Hexagonal MgV6As3P from first principles

The starting structure is that of LiFe6P4 (P-6m2), with Fe replaced by V, the P on one of its sites replaced by As, and Li replaced by Mg.

VASP relaxed the atoms and the lattice in PBE, with PBE PAW potentials (Mg, P, V_pv, As), a 520 eV cutoff, Gaussian smearing of 0.1 eV and 4×4×8 k-points along the computed cell's own vectors. The spins are collinear and spin–orbit coupling is left out, so no moment has an orbital part. An atom's moment is the part within a sphere round it, so the atoms' moments needn't add up to the cell's.

Computing times, on virtual CPUs of a shared Intel Xeon server
Method | k-points | Work | Runs | Total CPU time
PBE (VASP) | 4×4×8 | 1 cell of 11 atoms, relaxed | 7 | 7.2 h
A total includes any relaxation, mostly from another method's geometry, and further runs for band edges, spin states, other properties or references, whose cells and meshes can differ.

The PBE formation energy is against the pure elements, each relaxed by the same method, and has no fitted corrections. In a test on known compounds, such values lay typically 0.05 eV per atom from measured enthalpies, and over 0.18 in one case of ten. It doesn't show whether the crystal is stable against other compounds.

The crystal is hexagonal, P-6m2 (No. 187), with a = 7.494 Å, c = 3.338 Å. These and the sites are of the conventional cell, and the computed one has 11 atoms.

Element | Site | Position | Spin moment in PBE (μB)
Mg | 1e | 2/3, 1/3, 0 | 0.00
P | 1a | 0, 0, 0 | 0.00
V | 3k | 0.2551, 0.1275, 1/2 | 0.00
V | 3j | 0.1914, 0.3827, 0 | 0.00
As | 3k | 0.0263, 0.5131, 1/2 | 0.00

Net spin moment of the 11-atom cell: PBE gives 0.01 μB
Formation energy: PBE gives −0.531 eV/atom
Volume: PBE gives 14.76 Å³ per atom

In PBE the state given has no atom with a moment of 0.1 μB or more, and no gap or one of under 0.1 eV. Its spins started with sizes of 2.5 μB on V. The crystal was first relaxed from a start with parallel spins, and two other patterns of signs were then tried at that geometry. Both ended with much the same moments as the first. An order that wasn't tried may lie lower. The relaxation kept the symmetry of the atoms and their starting spins. Any distortions of under 0.02 Å were then averaged out.